Relaxed structures: Sc2Sn

In Sc2Sn, every Sn atom was replaced by Si, Ge, Cd or Pb. Each began in the structure of Sc2Sn, and the atoms and the lattice relaxed within its symmetry.

Sc2Sn (P63/mmc), relaxed in LDA (VASP):
{"group": "P6_3/mmc", "cell": {"a": 4.932, "c": 6.033}, "sites": [["Sc", "2a", 0, 0, 0], ["Sc", "2c", "1/3", "2/3", 0.25], ["Sn", "2d", "1/3", "2/3", 0.75]]}

Sc2Sn (P63/mmc), relaxed in r2SCAN+rVV10 (VASP):
{"group": "P6_3/mmc", "cell": {"a": 5.022, "c": 6.167}, "sites": [["Sc", "2a", 0, 0, 0], ["Sc", "2c", "1/3", "2/3", 0.25], ["Sn", "2d", "1/3", "2/3", 0.75]]}

Sc2Sn (P63/mmc), relaxed in r2SCAN-L (VASP):
{"group": "P6_3/mmc", "cell": {"a": 5.023, "c": 6.163}, "sites": [["Sc", "2a", 0, 0, 0], ["Sc", "2c", "1/3", "2/3", 0.25], ["Sn", "2d", "1/3", "2/3", 0.75]]}

Sc2Sn (P63/mmc), relaxed in HSE12+SOC (our DFT code):
{"group": "P6_3/mmc", "cell": {"a": 5.018, "c": 6.175}, "sites": [["Sc", "2a", 0, 0, 0], ["Sc", "2c", "1/3", "2/3", 0.25], ["Sn", "2d", "1/3", "2/3", 0.75]]}

Sc2Sn (P63/mmc), relaxed in vdW-DF-cx (SIESTA):
{"group": "P6_3/mmc", "cell": {"a": 5.003, "c": 6.126}, "sites": [["Sc", "2a", 0, 0, 0], ["Sc", "2c", "1/3", "2/3", 0.25], ["Sn", "2d", "1/3", "2/3", 0.75]]}

Sc2Si (P63/mmc), relaxed in r2SCAN (our DFT code):
{"group": "P6_3/mmc", "cell": {"a": 4.718, "c": 5.918}, "sites": [["Sc", "2a", 0, 0, 0], ["Sc", "2c", "1/3", "2/3", 0.25], ["Si", "2d", "1/3", "2/3", 0.75]]}

Sc2Si (P63/mmc), relaxed in LDA (VASP):
{"group": "P6_3/mmc", "cell": {"a": 4.638, "c": 5.772}, "sites": [["Sc", "2a", 0, 0, 0], ["Sc", "2c", "1/3", "2/3", 0.25], ["Si", "2d", "1/3", "2/3", 0.75]]}

Sc2Si (P63/mmc), relaxed in r2SCAN-L (VASP):
{"group": "P6_3/mmc", "cell": {"a": 4.707, "c": 5.898}, "sites": [["Sc", "2a", 0, 0, 0], ["Sc", "2c", "1/3", "2/3", 0.25], ["Si", "2d", "1/3", "2/3", 0.75]]}

Sc2Si (P63/mmc), relaxed in HSE06 (our DFT code):
{"group": "P6_3/mmc", "cell": {"a": 4.705, "c": 5.938}, "sites": [["Sc", "2a", 0, 0, 0], ["Sc", "2c", "1/3", "2/3", 0.25], ["Si", "2d", "1/3", "2/3", 0.75]]}

Sc2Si (P63/mmc), relaxed in HSE12+SOC (our DFT code):
{"group": "P6_3/mmc", "cell": {"a": 4.699, "c": 5.936}, "sites": [["Sc", "2a", 0, 0, 0], ["Sc", "2c", "1/3", "2/3", 0.25], ["Si", "2d", "1/3", "2/3", 0.75]]}

Sc2Ge (P63/mmc), relaxed in r2SCAN (our DFT code):
{"group": "P6_3/mmc", "cell": {"a": 4.774, "c": 5.942}, "sites": [["Ge", "2d", "1/3", "2/3", 0.75], ["Sc", "2a", 0, 0, 0], ["Sc", "2c", "1/3", "2/3", 0.25]]}

Sc2Ge (P63/mmc), relaxed in LDA (VASP):
{"group": "P6_3/mmc", "cell": {"a": 4.688, "c": 5.799}, "sites": [["Ge", "2d", "1/3", "2/3", 0.75], ["Sc", "2a", 0, 0, 0], ["Sc", "2c", "1/3", "2/3", 0.25]]}

Sc2Ge (P63/mmc), relaxed in r2SCAN-L (VASP):
{"group": "P6_3/mmc", "cell": {"a": 4.774, "c": 5.926}, "sites": [["Ge", "2d", "1/3", "2/3", 0.75], ["Sc", "2a", 0, 0, 0], ["Sc", "2c", "1/3", "2/3", 0.25]]}

Sc2Ge (P63/mmc), relaxed in HSE06 (our DFT code):
{"group": "P6_3/mmc", "cell": {"a": 4.772, "c": 5.965}, "sites": [["Ge", "2d", "1/3", "2/3", 0.75], ["Sc", "2a", 0, 0, 0], ["Sc", "2c", "1/3", "2/3", 0.25]]}

Sc2Ge (P63/mmc), relaxed in HSE12+SOC (our DFT code):
{"group": "P6_3/mmc", "cell": {"a": 4.766, "c": 5.961}, "sites": [["Ge", "2d", "1/3", "2/3", 0.75], ["Sc", "2a", 0, 0, 0], ["Sc", "2c", "1/3", "2/3", 0.25]]}

Sc2Cd (P63/mmc), unstable to distortion according to a learned potential, relaxed in PBEsol (our DFT code):
{"group": "P6_3/mmc", "cell": {"a": 4.915, "c": 6.311}, "sites": [["Cd", "2d", "1/3", "2/3", 0.75], ["Sc", "2a", 0, 0, 0], ["Sc", "2c", "1/3", "2/3", 0.25]]}

Sc2Cd (P63/mmc), unstable to distortion according to a learned potential, relaxed in LDA (VASP):
{"group": "P6_3/mmc", "cell": {"a": 4.849, "c": 6.238}, "sites": [["Cd", "2d", "1/3", "2/3", 0.75], ["Sc", "2a", 0, 0, 0], ["Sc", "2c", "1/3", "2/3", 0.25]]}

Sc2Cd (P63/mmc), unstable to distortion according to a learned potential, relaxed in r2SCAN+rVV10 (VASP):
{"group": "P6_3/mmc", "cell": {"a": 4.95, "c": 6.378}, "sites": [["Cd", "2d", "1/3", "2/3", 0.75], ["Sc", "2a", 0, 0, 0], ["Sc", "2c", "1/3", "2/3", 0.25]]}

Sc2Cd (P63/mmc), unstable to distortion according to a learned potential, relaxed in r2SCAN-L (VASP):
{"group": "P6_3/mmc", "cell": {"a": 4.973, "c": 6.371}, "sites": [["Cd", "2d", "1/3", "2/3", 0.75], ["Sc", "2a", 0, 0, 0], ["Sc", "2c", "1/3", "2/3", 0.25]]}

Sc2Cd (P63/mmc), unstable to distortion according to a learned potential, relaxed in HSE06 (our DFT code):
{"group": "P6_3/mmc", "cell": {"a": 4.975, "c": 6.424}, "sites": [["Cd", "2d", "1/3", "2/3", 0.75], ["Sc", "2a", 0, 0, 0], ["Sc", "2c", "1/3", "2/3", 0.25]]}

Sc2Cd (P63/mmc), unstable to distortion according to a learned potential, relaxed in HSE12+SOC (our DFT code):
{"group": "P6_3/mmc", "cell": {"a": 4.967, "c": 6.425}, "sites": [["Cd", "2d", "1/3", "2/3", 0.75], ["Sc", "2a", 0, 0, 0], ["Sc", "2c", "1/3", "2/3", 0.25]]}

Sc2Cd (P63/mmc), unstable to distortion according to a learned potential, relaxed in vdW-DF-cx (SIESTA):
{"group": "P6_3/mmc", "cell": {"a": 4.928, "c": 6.302}, "sites": [["Cd", "2d", "1/3", "2/3", 0.75], ["Sc", "2a", 0, 0, 0], ["Sc", "2c", "1/3", "2/3", 0.25]]}

Sc2Pb (P63/mmc), relaxed in r2SCAN (our DFT code):
{"group": "P6_3/mmc", "cell": {"a": 5.104, "c": 6.216}, "sites": [["Pb", "2d", "1/3", "2/3", 0.75], ["Sc", "2a", 0, 0, 0], ["Sc", "2c", "1/3", "2/3", 0.25]]}

Sc2Pb (P63/mmc), relaxed in LDA (VASP):
{"group": "P6_3/mmc", "cell": {"a": 5.004, "c": 6.079}, "sites": [["Pb", "2d", "1/3", "2/3", 0.75], ["Sc", "2a", 0, 0, 0], ["Sc", "2c", "1/3", "2/3", 0.25]]}

Sc2Pb (P63/mmc), relaxed in r2SCAN-L (VASP):
{"group": "P6_3/mmc", "cell": {"a": 5.106, "c": 6.209}, "sites": [["Pb", "2d", "1/3", "2/3", 0.75], ["Sc", "2a", 0, 0, 0], ["Sc", "2c", "1/3", "2/3", 0.25]]}

Sc2Pb (P63/mmc), relaxed in HSE06 (our DFT code):
{"group": "P6_3/mmc", "cell": {"a": 5.112, "c": 6.201}, "sites": [["Pb", "2d", "1/3", "2/3", 0.75], ["Sc", "2a", 0, 0, 0], ["Sc", "2c", "1/3", "2/3", 0.25]]}

Sc2Pb (P63/mmc), relaxed in HSE12+SOC (our DFT code):
{"group": "P6_3/mmc", "cell": {"a": 5.107, "c": 6.156}, "sites": [["Pb", "2d", "1/3", "2/3", 0.75], ["Sc", "2a", 0, 0, 0], ["Sc", "2c", "1/3", "2/3", 0.25]]}

Sc2Pb (P63/mmc), held on the lattice of Sc2Sn, relaxed in r2SCAN (our DFT code):
{"group": "P6_3/mmc", "cell": {"a": 5.028, "c": 6.18}, "sites": [["Pb", "2d", "1/3", "2/3", 0.75], ["Sc", "2a", 0, 0, 0], ["Sc", "2c", "1/3", "2/3", 0.25]]}

Sc2Pb (P63/mmc), held on the lattice of Sc2Sn, relaxed in PBEsol (our DFT code):
{"group": "P6_3/mmc", "cell": {"a": 4.977, "c": 6.105}, "sites": [["Pb", "2d", "1/3", "2/3", 0.75], ["Sc", "2a", 0, 0, 0], ["Sc", "2c", "1/3", "2/3", 0.25]]}

Sc2Pb (P63/mmc), held on the lattice of Sc2Sn, relaxed in LDA (VASP):
{"group": "P6_3/mmc", "cell": {"a": 4.932, "c": 6.033}, "sites": [["Pb", "2d", "1/3", "2/3", 0.75], ["Sc", "2a", 0, 0, 0], ["Sc", "2c", "1/3", "2/3", 0.25]]}

Sc2Pb (P63/mmc), held on the lattice of Sc2Sn, relaxed in r2SCAN-L (VASP):
{"group": "P6_3/mmc", "cell": {"a": 5.023, "c": 6.163}, "sites": [["Pb", "2d", "1/3", "2/3", 0.75], ["Sc", "2a", 0, 0, 0], ["Sc", "2c", "1/3", "2/3", 0.25]]}

Sc2Pb (P63/mmc), held on the lattice of Sc2Sn, relaxed in HSE06 (our DFT code):
{"group": "P6_3/mmc", "cell": {"a": 5.024, "c": 6.182}, "sites": [["Pb", "2d", "1/3", "2/3", 0.75], ["Sc", "2a", 0, 0, 0], ["Sc", "2c", "1/3", "2/3", 0.25]]}

Sc2Pb (P63/mmc), held on the lattice of Sc2Sn, relaxed in HSE12+SOC (our DFT code):
{"group": "P6_3/mmc", "cell": {"a": 5.018, "c": 6.175}, "sites": [["Pb", "2d", "1/3", "2/3", 0.75], ["Sc", "2a", 0, 0, 0], ["Sc", "2c", "1/3", "2/3", 0.25]]}
